Relaxed structures from a DFT study of Na on Si's site in Si2ON2 (Cmc21)

They can include metastable forms and reference structures, such as a clean host or a free molecule. Learned potentials proposed many of the starting structures, and made any amorphous part.

A periodic cell (N32NaO16Si31, charge -2, atomic moments summing to 0.7 μB), relaxed in r2SCAN:
80
Lattice="8.8846 -5.5009 0 -8.8846 -5.5009 0 0 -5.5009 -9.712" pbc="T T T"
Si -3 -12.874 -9.704
O 4.519 -12.363 -9.691
Si -1.569 -10.165 -9.689
Si 7.197 -10.059 -9.553
O -4.543 -12.404 -9.541
O 0.023 -9.891 -9.458
N 1.978 -11.728 -8.998
N 2.559 -8.987 -9.008
N -5.945 -8.889 -8.967
N 5.988 -8.924 -8.977
N 1.707 -6.425 -9.027
N -1.987 -11.677 -8.946
N 6.92 -11.659 -8.919
N -2.497 -8.907 -8.938
O -0.425 -15.013 -8.814
Si -5.879 -9.09 -7.353
Si 1.533 -6.296 -7.365
Si 1.608 -11.883 -7.327
Si -1.54 -11.834 -7.291
Si 2.825 -9.073 -7.305
Si 5.917 -9.039 -7.261
Si -1.572 -6.259 -7.269
Si -2.819 -9.061 -7.244
O 0.025 -12.188 -7.082
O 4.37 -9.349 -6.883
O -0.021 -6.546 -6.913
O -4.342 -9.428 -6.843
N 2.547 -13.097 -6.562
N -6.849 -10.33 -6.6
N 1.92 -10.346 -6.582
N 2.441 -7.566 -6.573
N -2.487 -13.041 -6.519
N -1.849 -10.303 -6.526
N 6.824 -10.294 -6.497
N -2.452 -7.546 -6.505
Si 1.624 -10.217 -4.887
Si -5.983 -7.487 -4.909
Si 2.883 -7.44 -4.922
Si 1.612 -4.715 -4.942
Si -1.562 -4.642 -4.873
Si -1.511 -10.145 -4.843
Si -2.837 -7.404 -4.841
Si 6.045 -7.375 -4.841
O 4.457 -7.078 -4.654
O 0.033 -4.371 -4.708
O 0.062 -9.847 -4.587
O -4.42 -7.136 -4.597
N 1.919 -11.78 -4.221
N -6.345 -9 -4.152
N 2.588 -8.966 -4.186
N -1.944 -11.623 -4.061
N -2.409 -8.893 -4.07
N 6.486 -8.866 -4.087
N 1.946 -6.219 -4.142
N -1.954 -6.135 -4.079
Si 2.963 -9.106 -2.489
Si -7.245 -6.387 -2.512
Si 1.592 -6.384 -2.463
Si 2.904 -3.646 -2.478
Si -2.824 -9.07 -2.401
Si -1.571 -6.317 -2.411
Si 7.381 -6.269 -2.383
Si -2.765 -3.522 -2.421
O 0.055 -12.15 -2.25
O -4.397 -9.462 -2.243
O 4.553 -9.299 -2.226
O 0.002 -6.68 -2.214
N 2.134 -10.426 -1.969
N -6.37 -7.656 -1.747
N 2.509 -7.616 -1.714
N -2.533 -7.534 -1.654
N 1.963 -4.87 -1.709
N -1.9 -4.8 -1.657
N -1.874 -10.265 -1.593
N 6.518 -7.549 -1.645
Na 1.22 -9.808 -0.175
Si 2.809 -1.921 -0.064
Si 2.99 -7.449 -0.031
Si 1.604 -4.725 -0.028
Si -2.837 -1.876 -0.002

A periodic cell (N32NaO16Si31, charge -2, atomic moments summing to 0.7 μB), relaxed in r2SCAN:
80
Lattice="8.8846 -5.5009 0 -8.8846 -5.5009 0 0 -5.5009 -9.712" pbc="T T T"
Si -3.017 -12.894 -9.688
Si -1.576 -10.18 -9.671
Si -2.829 -7.373 -9.694
O 4.524 -12.363 -9.637
Si 7.177 -10.036 -9.571
O -4.559 -12.416 -9.537
O 0.016 -9.913 -9.43
N 1.967 -11.755 -8.973
N 2.572 -9.031 -8.98
N 5.928 -8.953 -8.963
N 1.696 -6.482 -8.978
O -0.459 -14.844 -8.948
N -2.006 -11.692 -8.932
N 6.958 -11.649 -8.916
N -5.931 -8.905 -8.944
N -2.493 -8.908 -8.923
Si -1.557 -11.853 -7.278
Si 1.59 -11.913 -7.305
Si -5.881 -9.116 -7.329
Si 2.823 -9.111 -7.274
Si -1.572 -6.271 -7.254
Si 1.534 -6.345 -7.329
Si -2.824 -9.073 -7.232
Si 5.897 -9.058 -7.249
O 0.006 -12.209 -7.057
O -0.027 -6.561 -6.877
O -4.344 -9.445 -6.817
O 4.363 -9.388 -6.833
N -6.854 -10.361 -6.58
N 1.91 -10.379 -6.556
N -2.512 -13.057 -6.508
N 2.526 -13.127 -6.537
N -1.854 -10.315 -6.516
N 6.838 -10.296 -6.495
N -2.468 -7.551 -6.499
N 2.432 -7.609 -6.533
Si 1.608 -10.24 -4.864
Si -5.998 -7.505 -4.884
Si 2.869 -7.468 -4.885
Si -1.569 -4.657 -4.858
Si 1.602 -4.735 -4.921
Si -1.527 -10.164 -4.832
Si -2.851 -7.415 -4.831
Si 6.028 -7.397 -4.828
O 0.024 -4.385 -4.686
O 0.046 -9.87 -4.568
O -4.434 -7.148 -4.585
O 4.442 -7.106 -4.623
N 1.911 -11.796 -4.184
N -1.961 -11.644 -4.055
N -6.362 -9.016 -4.128
N 2.567 -8.994 -4.147
N -2.426 -8.908 -4.066
N 6.467 -8.888 -4.07
N 1.935 -6.239 -4.119
N -1.965 -6.15 -4.066
Si 2.948 -9.118 -2.451
Si -7.274 -6.407 -2.48
Si 2.881 -3.659 -2.454
Si -2.847 -9.081 -2.398
Si 1.585 -6.401 -2.437
Si -1.577 -6.337 -2.395
Si 7.351 -6.285 -2.376
Si -2.785 -3.548 -2.401
O 0.024 -12.171 -2.232
O -4.419 -9.465 -2.233
O 4.535 -9.356 -2.198
O -0.005 -6.702 -2.198
N 2.073 -10.422 -1.935
N -6.395 -7.67 -1.715
N 2.527 -7.617 -1.69
N 1.949 -4.887 -1.684
N -1.916 -10.287 -1.596
N -2.546 -7.551 -1.642
N 6.486 -7.565 -1.635
N -1.903 -4.817 -1.641
Na 1.256 -9.945 -0.034
Si 2.995 -7.461 -0.003
Si 1.597 -4.75 -0.001
Si 2.795 -1.955 -0.026

A periodic cell (N64NaO32Si63, charge -3), relaxed in r2SCAN:
160
Lattice="-8.8846 0 9.712 8.8846 0 9.712 -8.8846 11.0019 0" pbc="T T T"
N -6.273 7.449 0.728
Si -2.996 1.926 2.437
Si -1.581 4.655 2.423
Si -6.012 7.419 2.42
Si -10.463 10.216 2.434
Si -7.334 10.153 2.374
O -4.438 7.099 2.733
O -8.919 9.916 2.806
N -2.05 0.693 3.195
N 1.997 0.655 3.158
N -2.527 3.432 3.174
N -6.943 6.172 3.181
N -6.424 8.892 3.211
Si -1.595 0.842 4.837
Si 1.573 0.798 4.801
Si -6.007 3.573 4.834
Si -2.874 3.592 4.851
Si -7.311 6.307 4.857
Si -1.567 6.338 4.857
Si -11.765 9.091 4.856
Si -6.037 9.055 4.854
Si -2.881 9.096 4.883
O -0.009 1.127 5.053
O -4.44 3.961 5.071
O -8.885 6.643 5.108
O -4.46 9.379 5.131
N -6.313 2.06 5.535
N 2.469 2.034 5.621
N -2.477 2.099 5.618
N -6.953 4.797 5.607
N -1.945 4.832 5.613
N -6.392 7.544 5.626
N -2.489 7.58 5.625
N -10.861 10.342 5.624
N -6.956 10.301 5.615
Si -6.029 1.882 7.259
Si -2.864 1.942 7.288
Si 2.847 1.891 7.284
Si -7.305 4.627 7.294
Si -1.569 4.684 7.285
Si 1.573 4.655 7.281
Si -11.754 7.425 7.294
Si -6.031 7.399 7.295
Si -2.875 7.435 7.299
Si -10.481 10.186 7.293
Si -7.332 10.159 7.278
Si -1.565 10.195 7.33
O -4.421 1.647 7.506
O 4.425 1.581 7.511
O -8.899 4.338 7.518
O -0.001 4.362 7.522
O -4.45 7.094 7.534
O -8.908 9.842 7.526
N -6.977 0.661 7.721
N -6.358 3.423 8.03
N 2.453 3.389 8.044
N 1.965 6.145 8.033
N -6.966 6.163 8.037
N -1.942 6.192 8.048
N -6.413 8.915 8.041
N -1.948 0.692 8.056
N 1.923 0.657 8.055
N -2.436 3.426 8.054
N -10.826 6.186 8.055
N -11.392 8.935 8.052
N -2.532 8.948 8.053
Si 1.551 0.813 9.728
Si -1.614 0.852 9.736
Na -7.566 1.042 9.71
Si -5.892 3.573 9.716
Si -2.859 3.636 9.71
Si 2.808 3.577 9.718
Si 5.878 3.591 9.726
Si -10.48 6.309 9.735
Si -7.323 6.276 9.716
Si 1.588 6.313 9.706
Si -1.544 6.352 9.718
Si -14.966 9.058 9.717
Si -11.794 9.083 9.725
Si -6.045 9.057 9.716
Si -2.885 9.095 9.73
Si 7.175 0.947 9.826
O -4.363 4.209 9.79
O 4.334 4.095 9.906
O 0.023 6.72 9.931
O -13.356 9.379 9.939
O -0.025 1.158 9.976
O -8.9 6.606 9.979
O -4.474 9.375 9.968
O -9.342 1.632 10.433
N 5.917 2.033 10.438
N 2.5 2.049 10.48
N -2.544 2.105 10.495
N -5.916 2.159 10.521
N -10.888 4.797 10.476
N -6.922 4.79 10.463
N -1.871 4.833 10.481
N 1.813 4.77 10.453
N -6.406 7.541 10.452
N -11.384 7.575 10.487
N -2.489 7.579 10.474
N -15.974 10.072 10.485
N -10.865 10.337 10.482
N -6.975 10.299 10.47
N -1.998 10.342 10.488
Si -5.919 1.907 12.122
Si -7.301 4.614 12.125
Si 1.537 4.675 12.144
Si -6.018 7.382 12.119
Si -2.869 7.439 12.144
Si -2.877 1.931 12.189
Si 2.808 1.908 12.177
Si -1.576 4.687 12.164
Si -11.762 7.43 12.162
Si -7.332 10.148 12.153
Si -10.464 10.18 12.151
O -8.892 4.366 12.387
O -4.439 7.073 12.361
O -8.903 9.778 12.359
O -0.02 4.353 12.472
O -4.382 1.567 12.65
O 4.35 1.595 12.566
N -1.879 0.703 12.902
N 1.868 0.665 12.898
N -6.401 3.401 12.932
N 2.474 3.447 12.873
N -2.513 3.46 12.916
N -6.936 6.145 12.882
N -10.824 6.184 12.898
N -1.945 6.2 12.91
N -11.398 8.95 12.917
N -6.375 8.897 12.856
N -2.514 8.945 12.898
Si -6.033 9.027 14.54
Si -1.552 0.839 14.595
Si 1.583 0.791 14.621
Si -6.034 3.538 14.577
Si -2.889 3.582 14.592
Si -7.302 6.289 14.553
Si -1.577 6.335 14.585
O -8.873 6.643 14.806
O -4.461 9.377 14.802
O 0.01 1.168 14.853
O -4.462 3.883 14.856
N -7.032 10.2 15.225
N -2.485 2.082 15.346
N -6.958 4.784 15.325
N -1.972 4.833 15.345
N -6.35 7.505 15.297
N -2.484 7.588 15.336
N -10.857 10.345 15.354
Si -2.875 1.916 17.02
Si -1.59 4.663 17.021
Si -6.009 7.404 16.987
Si -7.323 10.157 16.964
O -4.431 7.061 17.222
O -8.907 9.764 17.207
N -6.393 8.887 17.722
N -1.956 0.697 17.805
N -2.559 3.446 17.77

A periodic cell (N64NaO32Si63, charge +1), relaxed in r2SCAN:
160
Lattice="-8.8846 0 9.712 8.8846 0 9.712 -8.8846 11.0019 0" pbc="T T T"
N -6.319 7.412 0.797
Si -7.226 9.986 2.234
Si -2.891 1.89 2.426
Si -1.599 4.657 2.428
Si -5.983 7.294 2.472
O -8.833 9.77 2.46
O -4.412 6.98 2.741
N 1.987 0.528 3.048
N -1.931 0.653 3.154
N -2.513 3.416 3.183
N -6.956 6.093 3.202
N -6.37 8.81 3.196
Si 1.585 0.721 4.752
Si -1.56 0.8 4.82
Si -6.03 3.566 4.848
Si -11.755 9.079 4.843
Si -2.871 3.562 4.857
Si -7.343 6.302 4.855
Si -1.56 6.315 4.858
Si -6.01 9.014 4.851
Si -2.871 9.062 4.874
O 0.026 1.093 4.993
O -4.455 3.864 5.122
O -8.909 6.641 5.123
O -4.446 9.369 5.129
N 2.486 1.983 5.545
N -6.396 2.06 5.636
N -2.455 2.057 5.602
N -6.992 4.785 5.605
N -1.954 4.811 5.606
N -6.379 7.509 5.616
N -2.489 7.548 5.612
N -10.839 10.315 5.614
N -6.957 10.251 5.581
Si 2.829 1.864 7.243
Si -2.791 1.921 7.277
Si -5.916 2.015 7.257
Si 1.579 4.631 7.272
Si -7.349 4.7 7.263
Si -1.559 4.677 7.274
Si -11.799 7.447 7.297
Si -6.006 7.4 7.285
Si -2.861 7.408 7.286
Si -7.335 10.123 7.26
Si -10.47 10.154 7.286
Si -1.595 10.2 7.312
O -4.382 1.644 7.532
O 4.404 1.589 7.489
O 0.003 4.333 7.497
O -4.436 7.07 7.541
O -8.905 9.783 7.515
O -8.918 4.345 7.602
N 1.923 0.624 8.026
N -1.908 0.671 8.042
N -2.458 3.427 8.038
N 2.451 3.361 8.027
N -6.364 3.489 8.001
N -10.872 6.191 8.043
N -6.958 6.176 8.049
N -1.929 6.173 8.044
N -6.408 8.895 8.04
N -2.485 8.914 8.035
N 1.94 6.13 8.064
N -11.44 8.955 8.063
N -6.72 0.779 8.26
N -6.692 0.868 9.58
Si -5.914 3.628 9.63
Si -1.551 0.801 9.719
Si 1.584 0.768 9.712
Si 7.312 0.828 9.735
Si 2.806 3.514 9.707
Si -2.79 3.571 9.711
Si 5.904 3.561 9.717
Si -10.515 6.324 9.718
Si -7.334 6.316 9.719
Si -1.555 6.332 9.718
Si 1.563 6.252 9.739
Si -6.037 9.037 9.715
Si -11.827 9.089 9.741
Si -2.887 9.059 9.705
Na -8.905 3.352 9.77
O 4.354 3.955 9.942
O -4.468 9.337 9.939
O 0.018 1.105 9.977
O -8.97 1.232 10.048
O -4.379 3.913 9.956
O -8.918 6.567 9.968
O 0.012 6.678 9.968
Si -14.992 9.044 9.965
O -13.395 9.435 10.064
N -6.26 1.949 10.237
N -6.947 4.747 10.439
N 2.518 1.996 10.479
N -2.457 2.063 10.459
N 6.266 2.057 10.457
N 1.839 4.716 10.471
N -10.866 4.785 10.454
N -1.901 4.816 10.475
N -6.416 7.532 10.5
N -2.507 7.55 10.467
N -11.428 7.564 10.477
N -10.86 10.313 10.478
N -6.951 10.268 10.493
N -2.011 10.309 10.452
Si -6.022 1.797 12.059
Si -2.855 1.906 12.124
Si -7.297 4.634 12.143
Si -2.862 7.426 12.143
Si -10.483 10.158 12.149
Si -1.532 10.155 12.083
Si 2.869 1.862 12.164
Si 1.527 4.597 12.155
Si -1.587 4.66 12.159
Si -11.757 7.4 12.162
Si -6.023 7.412 12.178
Si -7.337 10.135 12.168
O -4.44 1.552 12.254
O -8.888 4.303 12.269
O -4.444 7.131 12.399
O -8.913 9.826 12.39
O 4.433 1.558 12.462
O -0.035 4.292 12.459
N -6.409 3.322 12.812
N 1.945 0.625 12.945
N -1.95 0.671 12.907
N -2.533 3.417 12.885
N 2.478 3.375 12.903
N -6.91 6.126 12.92
N -10.782 6.174 12.887
N -1.961 6.168 12.906
N -11.409 8.918 12.905
N -2.453 8.924 12.896
N -6.448 8.894 12.97
Si -6.032 3.497 14.521
Si -1.577 0.813 14.583
Si 1.571 0.797 14.616
Si -2.887 3.555 14.561
Si -7.291 6.3 14.606
Si -1.602 6.328 14.58
Si -6.031 9.074 14.644
O 0.001 1.13 14.843
O -4.469 3.858 14.759
O -8.868 6.617 14.824
O -4.449 9.398 14.8
N -2.503 2.059 15.328
N -6.932 4.76 15.302
N -1.972 4.808 15.329
N -2.53 7.568 15.337
N -10.815 10.299 15.334
N -6.419 7.574 15.411
N -6.889 10.353 15.484
Si -2.906 1.907 16.999
Si -1.632 4.677 17.002
Si -6.065 7.439 17.102
Si -7.299 10.199 17.165
O -4.482 7.155 17.299
O -8.883 10.025 17.331
N -2.011 0.681 17.765
N -2.536 3.428 17.765
N -6.475 8.936 17.953

A periodic cell (N64NaO32Si63, charge +3), relaxed in r2SCAN:
160
Lattice="-8.8846 0 9.712 8.8846 0 9.712 -8.8846 11.0019 0" pbc="T T T"
Si -2.891 3.588 0.009
N -6.497 7.788 0.735
Si -2.927 1.925 2.433
Si -6.062 7.577 2.398
Si -7.272 10.371 2.432
Si -1.63 4.688 2.454
O -8.824 9.967 2.476
O -4.506 7.181 2.605
N -6.988 6.322 3.143
N -1.949 0.708 3.177
N -2.616 3.464 3.23
N -6.385 9.089 3.159
N 1.931 0.814 3.251
Si -1.547 0.834 4.837
Si -6.165 3.681 4.762
Si -1.684 6.36 4.85
Si -7.337 6.472 4.814
Si -11.678 9.092 4.836
Si -6.031 9.197 4.847
Si 1.567 0.94 4.92
Si -2.876 3.546 4.919
O -0.006 1.228 5.122
O -8.899 6.722 5.098
O -4.463 9.491 5.087
O -4.573 3.627 5.505
N -2.452 2.064 5.634
N -6.505 2.179 5.574
N 2.483 2.206 5.629
N -6.95 4.946 5.564
N -2.06 4.857 5.631
N -2.582 7.601 5.61
N -6.413 7.682 5.593
N -10.782 10.334 5.609
N -6.931 10.428 5.63
Si -5.423 2.578 6.814
Si -7.324 4.79 7.241
Si -2.726 1.909 7.313
Si 2.857 2.017 7.3
Si -1.596 4.726 7.29
Si 1.562 4.759 7.282
Si -11.697 7.43 7.263
Si -2.934 7.45 7.287
Si -6.044 7.513 7.271
Si -10.408 10.166 7.28
Si -1.646 10.174 7.258
Si -7.295 10.252 7.298
O -4.36 1.609 7.474
O -8.855 4.292 7.496
O -0.013 4.43 7.458
O -4.499 7.092 7.526
O -8.847 9.851 7.541
O 4.418 1.655 7.552
Na -8.538 1.961 7.791
N -6.3 3.521 7.947
N 1.916 0.776 8.037
N 2.488 3.533 8.038
N -10.796 6.184 8.042
N -1.992 6.216 8.04
N -7.004 6.268 8.016
N 1.923 6.272 8.046
N -11.348 8.932 8.024
N -6.36 9.014 8.038
N -2.556 8.956 8.038
N -1.882 0.663 8.068
N -2.468 3.442 8.05
Si -14.866 9.221 9.641
Si -1.537 0.827 9.747
Si 1.575 0.907 9.711
Si 7.356 0.897 9.724
Si -5.998 3.59 9.658
Si -2.838 3.576 9.728
Si 2.869 3.687 9.705
Si -10.463 6.322 9.731
Si -7.328 6.356 9.706
Si -1.618 6.37 9.712
Si 1.529 6.461 9.709
Si -11.711 9.088 9.695
Si -6.021 9.133 9.715
Si -2.899 9.126 9.72
N -6.45 0.842 9.824
O -8.918 1.341 9.864
O 4.437 4.011 9.925
O -0.047 6.722 9.939
O -13.291 9.448 9.869
O 0.01 1.216 10.007
O -4.439 3.841 9.953
O -8.892 6.646 10.002
O -4.463 9.451 10
N -6.959 4.791 10.441
N 1.96 4.961 10.445
N -6.392 7.595 10.447
N -1.961 10.361 10.433
N -6.305 1.961 10.486
N -2.495 2.064 10.471
N 6.268 2.069 10.472
N 2.494 2.167 10.458
N -10.834 4.815 10.486
N -1.948 4.843 10.462
N -11.4 7.573 10.451
N -2.549 7.598 10.461
N -10.793 10.315 10.476
N -6.948 10.389 10.459
N -15.517 10.687 10.47
Si -2.841 1.945 12.148
Si 2.852 1.989 12.119
Si -7.36 4.735 12.142
Si -1.565 4.701 12.133
Si 1.561 4.81 12.093
Si -11.802 7.453 12.117
Si -6.008 7.482 12.113
Si -2.866 7.458 12.139
Si -1.55 10.225 12.079
Si -7.34 10.252 12.119
Si -10.454 10.177 12.155
Si -5.991 2 12.259
O -4.429 1.645 12.401
O -8.925 4.405 12.435
O 0.02 4.394 12.371
O -4.448 7.163 12.428
O -8.881 9.853 12.426
O 4.388 1.601 12.465
N 2.553 3.57 12.823
N -6.352 9.019 12.839
N -1.924 0.701 12.897
N 1.858 0.789 12.881
N -6.371 3.539 12.891
N -2.474 3.453 12.894
N -10.92 6.198 12.897
N -1.951 6.201 12.885
N -6.983 6.279 12.894
N -11.406 8.948 12.885
N -2.418 8.959 12.882
Si -11.799 9.108 14.549
Si -5.938 9.213 14.462
Si -1.622 0.846 14.577
Si 1.506 0.895 14.557
Si -2.865 3.614 14.562
Si -6 3.707 14.58
Si -1.568 6.344 14.55
Si -7.42 6.43 14.557
O -4.425 4.002 14.798
O -8.988 6.677 14.822
O -4.39 9.382 14.794
O -0.048 1.181 14.931
N -2.543 2.095 15.315
N -1.908 4.832 15.318
N -6.895 4.985 15.332
N -2.475 7.583 15.307
N -10.864 10.334 15.299
N -6.912 10.403 15.251
N -6.676 7.857 15.447
Si -7.473 9.416 16.5
Si -2.896 1.934 16.995
Si -1.573 4.679 16.994
Si -5.958 7.433 17.037
O -4.409 7.083 17.131
O -8.92 9.735 17.064
N -1.923 0.698 17.709
N -6.368 8.989 17.711
N -2.468 3.43 17.76

A periodic cell (N64NaO32Si63, charge -2, atomic moments summing to 0.7 μB), relaxed in r2SCAN:
160
Lattice="-8.8846 0 9.712 8.8846 0 9.712 -8.8846 11.0019 0" pbc="T T T"
N -6.353 7.567 0.719
O -0.252 1.13 0.787
Si -2.948 1.921 2.446
Si -1.586 4.662 2.432
Si -6.045 7.482 2.412
Si -7.4 10.242 2.384
O -4.473 7.141 2.692
O -8.945 9.873 2.779
N -2.053 0.667 3.212
N 1.946 0.708 3.152
N -2.513 3.428 3.189
N -6.962 6.221 3.165
N -6.444 8.972 3.172
Si 1.564 0.844 4.811
Si -6.01 3.589 4.845
Si -7.324 6.347 4.844
Si -6.046 9.105 4.829
Si -1.598 0.828 4.851
Si -2.876 3.583 4.862
Si -1.585 6.336 4.856
Si -11.775 9.077 4.865
Si -2.886 9.096 4.877
O -0.019 1.149 5.072
O -4.44 3.952 5.089
O -8.899 6.659 5.104
O -4.466 9.406 5.093
N -6.343 2.08 5.567
N -2.495 2.082 5.622
N 2.483 2.07 5.614
N -6.95 4.836 5.594
N -1.943 4.825 5.613
N -6.407 7.592 5.599
N -2.512 7.575 5.618
N -10.853 10.322 5.626
N -6.958 10.343 5.603
Si -6.027 1.878 7.289
Si -2.871 1.929 7.293
Si 2.863 1.924 7.28
Si -7.279 4.673 7.277
Si -1.568 4.678 7.284
Si 1.576 4.685 7.272
Si -11.761 7.414 7.295
Si -6.042 7.439 7.271
Si -2.889 7.425 7.291
Si -10.477 10.177 7.294
Si -7.332 10.195 7.269
Si -1.559 10.168 7.33
O -4.429 1.622 7.522
O 4.437 1.591 7.542
O 0.005 4.369 7.524
O -4.469 7.103 7.516
O -8.901 9.861 7.527
O -8.87 4.302 7.555
N -7.021 0.707 7.859
N 1.921 0.696 8.043
N -2.445 3.419 8.049
N 2.484 3.435 8.034
N -6.343 3.456 8.019
N -6.981 6.205 8.02
N -1.96 6.181 8.046
N 1.942 6.192 8.023
N -6.421 8.946 8.026
N -1.956 0.679 8.056
N -10.829 6.173 8.051
N -11.384 8.922 8.052
N -2.537 8.931 8.053
Na -8.2 2.253 9.046
Si -14.908 9.106 9.646
Si -1.607 0.843 9.731
Si 1.546 0.846 9.716
Si -5.899 3.581 9.725
Si -2.846 3.61 9.713
Si 2.83 3.602 9.71
Si 5.94 3.571 9.731
Si -10.484 6.317 9.73
Si -7.335 6.314 9.704
Si -1.573 6.332 9.719
Si 1.561 6.356 9.692
Si -2.933 9.043 9.724
Si -11.773 9.088 9.721
Si -6.076 9.079 9.704
O -4.361 4.146 9.848
Si 7.248 0.804 9.857
O 4.386 4.012 9.931
O -0.007 6.712 9.938
O -13.338 9.439 9.935
O -4.507 9.363 9.946
O -0.029 1.18 9.966
O -8.912 6.639 9.966
N -6.937 4.821 10.441
N -16.013 10.08 10.441
N 6.139 2.038 10.461
N -6.159 2.147 10.456
N -2.545 2.083 10.488
N 2.482 2.087 10.47
N -10.857 4.799 10.473
N -1.865 4.806 10.477
N 1.88 4.833 10.453
N -2.543 7.532 10.474
N -11.41 7.57 10.477
N -6.436 7.573 10.454
N -10.842 10.326 10.483
N -6.982 10.332 10.463
N -2.082 10.268 10.513
Si -5.996 1.944 12.061
Si -7.307 4.652 12.115
Si 1.556 4.707 12.138
Si -6.041 7.418 12.121
Si -7.331 10.184 12.147
Si -2.903 1.922 12.175
Si 2.818 1.943 12.158
Si -1.57 4.67 12.162
Si -11.78 7.434 12.156
Si -2.897 7.414 12.153
Si -10.467 10.18 12.157
Si -1.614 10.184 12.151
O -8.895 4.365 12.367
O -0.002 4.363 12.441
O -4.471 7.076 12.374
O -8.899 9.824 12.383
O -4.44 1.597 12.534
O 4.372 1.619 12.478
N -1.932 0.689 12.912
N 1.883 0.702 12.889
N -6.396 3.442 12.91
N -2.495 3.434 12.92
N 2.488 3.475 12.879
N -10.857 6.18 12.897
N -6.969 6.182 12.873
N -1.967 6.176 12.912
N -11.393 8.941 12.913
N -6.381 8.937 12.863
N -2.525 8.914 12.913
Si -7.32 6.319 14.546
Si -6.039 9.072 14.548
Si -1.569 0.829 14.594
Si 1.574 0.826 14.598
Si -6.022 3.573 14.559
Si -2.876 3.569 14.595
Si -1.585 6.328 14.581
O -0.005 1.176 14.833
O -4.447 3.9 14.843
O -8.894 6.654 14.801
O -4.463 9.392 14.819
N -6.946 4.82 15.317
N -1.941 4.814 15.346
N -6.378 7.545 15.289
N -2.505 7.568 15.339
N -7.006 10.27 15.257
N -2.493 2.068 15.36
N -10.854 10.334 15.359
Si -2.858 1.895 17.04
Si -1.569 4.658 17.018
Si -6.015 7.434 16.967
Si -7.334 10.219 16.99
O -4.445 7.073 17.234
O -8.897 9.746 17.2
N -6.358 8.943 17.688
N -1.911 0.68 17.82
N -2.5 3.422 17.78

A periodic cell (N32NaO16Si31, charge +3), relaxed in HSE06:
80
Lattice="8.8846 -5.5009 0 -8.8846 -5.5009 0 0 -5.5009 -9.712" pbc="T T T"
Si -2.851 -13.02 -9.69
Si 1.559 -10.154 -9.672
Si 7.36 -10.205 -9.664
Si -2.835 -7.505 -9.67
O -4.419 -12.601 -9.56
Si -1.566 -10.282 -9.644
N -6.441 -10.199 -9.583
O -0.037 -15.288 -9.516
O 4.456 -12.734 -9.431
O -0.005 -9.922 -9.4
N 1.965 -11.72 -8.977
N 6.927 -11.745 -8.954
N 2.405 -8.806 -8.95
N -1.936 -11.792 -8.909
N -6.606 -11.338 -8.93
N -6.292 -9.087 -8.938
N -2.493 -9.026 -8.934
N 6.261 -9.035 -8.937
Si 1.522 -11.802 -7.297
Si 5.92 -9.157 -7.272
Si -2.799 -9.134 -7.257
Si 2.804 -9.011 -7.286
Si -1.545 -6.347 -7.312
Si 1.612 -6.103 -7.288
Si -1.599 -11.937 -7.234
Si -5.937 -9.03 -7.185
O 0.08 -6.529 -7.173
O -0.008 -12.247 -6.99
O -4.395 -9.391 -6.973
O 4.335 -9.421 -6.984
N 2.569 -12.986 -6.57
N 1.822 -10.244 -6.554
N 2.532 -7.412 -6.593
N -1.939 -10.411 -6.503
N 6.863 -10.389 -6.508
N -2.352 -7.646 -6.511
N 6.268 -7.634 -6.468
N -6.922 -10.174 -6.422
Si 1.498 -10.141 -4.864
Si -2.764 -7.491 -4.859
Si -5.899 -7.283 -4.934
Si 2.702 -7.313 -4.933
Si -1.618 -4.742 -4.858
Si -1.627 -10.27 -4.836
Si 5.971 -7.547 -4.789
Si 1.482 -4.523 -4.794
O -4.351 -7.167 -4.637
O -0.075 -4.297 -4.595
O -0.058 -9.991 -4.47
O 4.282 -7.437 -4.204
N -2.102 -11.746 -4.075
N 2.035 -11.602 -4.142
N -2.478 -8.994 -4.089
N 6.378 -9.025 -4.053
N 2.313 -8.809 -4.135
N -1.879 -6.252 -4.075
N 1.985 -6.014 -4.08
N -6.661 -8.634 -3.929
Si 3.446 -8.48 -2.908
Si -7.446 -7.108 -2.92
O -0.035 -12.332 -2.428
Si -2.835 -9.164 -2.424
Si -1.539 -6.42 -2.404
Si 7.246 -6.416 -2.428
Si 1.59 -6.265 -2.415
Si -2.775 -3.697 -2.374
O -4.431 -9.479 -2.262
O 4.475 -9.485 -2.25
Si 2.921 -3.587 -2.338
O 0.065 -6.763 -2.186
Na 0.372 -9.125 -1.845
N 2.615 -7.525 -1.751
N -1.925 -10.41 -1.676
N -6.398 -7.556 -1.667
N -2.424 -7.681 -1.648
N 6.391 -7.672 -1.639
N -1.897 -4.933 -1.619
N 1.923 -4.783 -1.638
Si 2.911 -7.445 -0.044
Si 2.899 -1.84 -0.034
